Monoclinic Ga2Al3S8 from first principles

This crystal was derived from Ga2Al3O8 (C2/m) by replacing O by S.

Structure relaxed by r2SCAN in a DFT program. Relaxed separately: the hybrid HSE06, PBEsol and the machine-learned potential MACE-MPA-0.

Computing times, on virtual CPUs of a shared AMD EPYC server
Method | k-points | One run
r2SCAN | 6×6×6 | 98 s on 1 CPU
PBEsol | 6×6×6 | 47 s on 1 CPU
HSE06 | 6×6×6 | 77 s on 8 CPUs
MACE-MPA-0 | n/a | under 1 s on 1 CPU
One run is the wall time to compute the 13-atom cell from scratch, at fixed geometry with those k-points, plus any analysis of its bands, orbitals and charges, which differs between methods.

The formation energy's elemental references include the S8 molecule. HSE06 tends to make a metal's bands too wide and its moments too large, so a GGA is often nearer to measurement. The density of states is a broadened average over interpolated bands, and can be 20% or more from the value at the Fermi level itself.

The crystal is monoclinic, C2/m (No. 12), with a = 11.844 Å, b = 7.135 Å, c = 6.140 Å, β = 110.8°. Its sites are S 4i (0.1152, 0, 0.743), 4i (0.3752, 0, 0.273), 8j (0.1222, 0.232, 0.263); Al 2a (0, 0, 0), 4h (0, 0.259, 1/2); Ga 4i (0.6707, 0, 0.119).

Property | Method and value
Formation energy (eV/atom) | r2SCAN gives −0.971, HSE06 gives −0.888, PBEsol gives −0.857, MACE-MPA-0 gives −0.792
Volume per atom (Å³) | r2SCAN gives 18.65, HSE06 gives 18.56, PBEsol gives 18.33, MACE-MPA-0 gives 19.27
Bulk modulus (GPa) | PBEsol gives 80, MACE-MPA-0 gives 74
Density of states within 0.4 eV of E_F (states/eV per atom) | r2SCAN gives 0.27, HSE06 gives 0.23, PBEsol gives 0.27
Shear modulus (GPa) | PBEsol gives 38, MACE-MPA-0 gives 32
Debye temperature from elasticity (K) | PBEsol gives 427, MACE-MPA-0 gives 393
Highest phonon at Γ (cm⁻¹) | r2SCAN gives 415, PBEsol gives 415, MACE-MPA-0 gives 362

It has no band gap in r2SCAN, and the states at the Fermi level are mainly S p. It has none in HSE06 either.

At 0 K, r2SCAN finds no imaginary vibration at the zone centre.